Relaxed structures: HfZr2S2Se4

In HfZr2S2Se4, a fraction x of the Se atoms was replaced by Te. Every composition used one cell of 9 atoms with 4 of these sites, and the atoms and the lattice relaxed.

HfZr2S2Se4 (Cm), relaxed in rVV10:
{"group": "Cm", "cell": {"a": 13.825, "b": 3.771, "c": 8.927, "beta": 104.78}, "sites": [["Hf", "2a", 0.3346, 0, 0.6615], ["S", "2a", 0.1919, 0, 0.1418], ["S", "2a", 0.3582, 0.5, 0.4777], ["Se", "2a", 0.0328, 0.5, 0.7977], ["Se", "2a", 0.1362, 0, 0.5299], ["Se", "2a", 0.3026, 0.5, 0.8628], ["Se", "2a", 0.4693, 0, 0.2], ["Zr", "2a", 0.0025, 0, 0.0003], ["Zr", "2a", 0.1719, 0.5, 0.3285]]}

HfZr2S2TeSe3 (Cm), relaxed in r2SCAN+D3(BJ):
{"group": "Cm", "cell": {"a": 14.189, "b": 3.773, "c": 8.963, "beta": 105.9}, "sites": [["Hf", "2a", 0.3356, 0, 0.6543], ["S", "2a", 0.1896, 0, 0.145], ["S", "2a", 0.3545, 0.5, 0.477], ["Se", "2a", 0.0267, 0.5, 0.7973], ["Se", "2a", 0.1418, 0, 0.5259], ["Se", "2a", 0.4768, 0, 0.1971], ["Te", "2a", 0.2967, 0.5, 0.8742], ["Zr", "2a", 0.0071, 0, 0.0008], ["Zr", "2a", 0.1711, 0.5, 0.3286]]}

HfZr2S2TeSe3 (Cm), relaxed in rVV10:
{"group": "Cm", "cell": {"a": 14.219, "b": 3.808, "c": 8.993, "beta": 105.31}, "sites": [["Hf", "2a", 0.3363, 0, 0.6529], ["S", "2a", 0.1904, 0, 0.1439], ["S", "2a", 0.3555, 0.5, 0.4743], ["Se", "2a", 0.0287, 0.5, 0.7958], ["Se", "2a", 0.1403, 0, 0.5283], ["Se", "2a", 0.4749, 0, 0.1996], ["Te", "2a", 0.2957, 0.5, 0.876], ["Zr", "2a", 0.0074, 0, 0.0012], ["Zr", "2a", 0.1708, 0.5, 0.3281]]}

HfZr2S2Te2Se2 (Cm), relaxed in r2SCAN+D3(BJ):
{"group": "Cm", "cell": {"a": 14.405, "b": 3.772, "c": 9.211, "beta": 107.17}, "sites": [["Hf", "2a", 0.3316, 0, 0.6581], ["S", "2a", 0.1851, 0, 0.1514], ["S", "2a", 0.352, 0.5, 0.4822], ["Se", "2a", 0.143, 0, 0.5253], ["Se", "2a", 0.3102, 0.5, 0.852], ["Te", "2a", 0.041, 0.5, 0.789], ["Te", "2a", 0.4611, 0, 0.2096], ["Zr", "2a", 0.0028, 0, 0.0003], ["Zr", "2a", 0.1732, 0.5, 0.3322]]}

HfZr2S2Te2Se2 (Cm), relaxed in rVV10:
{"group": "Cm", "cell": {"a": 14.431, "b": 3.789, "c": 9.29, "beta": 106.84}, "sites": [["Hf", "2a", 0.3312, 0, 0.658], ["S", "2a", 0.1866, 0, 0.15], ["S", "2a", 0.3533, 0.5, 0.4813], ["Se", "2a", 0.1408, 0, 0.5254], ["Se", "2a", 0.3086, 0.5, 0.8539], ["Te", "2a", 0.0432, 0.5, 0.788], ["Te", "2a", 0.4589, 0, 0.2112], ["Zr", "2a", 0.0033, 0, 0.0008], ["Zr", "2a", 0.1739, 0.5, 0.3314]]}

HfZr2S2Te3Se (Cm), relaxed in rVV10:
{"group": "Cm", "cell": {"a": 14.479, "b": 3.836, "c": 9.636, "beta": 108.44}, "sites": [["Hf", "2a", 0.3368, 0, 0.659], ["S", "2a", 0.1878, 0, 0.1573], ["S", "2a", 0.3538, 0.5, 0.4875], ["Se", "2a", 0.3106, 0.5, 0.8434], ["Te", "2a", 0.0475, 0.5, 0.8015], ["Te", "2a", 0.1272, 0, 0.5277], ["Te", "2a", 0.4574, 0, 0.1969], ["Zr", "2a", 0.0039, 0, 0.0002], ["Zr", "2a", 0.175, 0.5, 0.3266]]}

HfZr2S2Te4 (Cm), relaxed in r2SCAN+D3(BJ):
{"group": "Cm", "cell": {"a": 14.789, "b": 3.863, "c": 9.417, "beta": 107.56}, "sites": [["Hf", "2a", 0.3348, 0, 0.653], ["S", "2a", 0.1866, 0, 0.152], ["S", "2a", 0.3493, 0.5, 0.4846], ["Te", "2a", 0.037, 0.5, 0.7913], ["Te", "2a", 0.1335, 0, 0.5276], ["Te", "2a", 0.3047, 0.5, 0.8643], ["Te", "2a", 0.4685, 0, 0.2018], ["Zr", "2a", 0.0097, 0, 0.0017], ["Zr", "2a", 0.176, 0.5, 0.3237]]}

HfZr2S2Te4 (Cm), relaxed in rVV10:
{"group": "Cm", "cell": {"a": 14.818, "b": 3.89, "c": 9.469, "beta": 107.2}, "sites": [["Hf", "2a", 0.3347, 0, 0.6523], ["S", "2a", 0.1881, 0, 0.1501], ["S", "2a", 0.3505, 0.5, 0.4832], ["Te", "2a", 0.0384, 0.5, 0.7907], ["Te", "2a", 0.1315, 0, 0.5277], ["Te", "2a", 0.3032, 0.5, 0.8664], ["Te", "2a", 0.4666, 0, 0.2042], ["Zr", "2a", 0.0103, 0, 0.0029], ["Zr", "2a", 0.1767, 0.5, 0.3224]]}
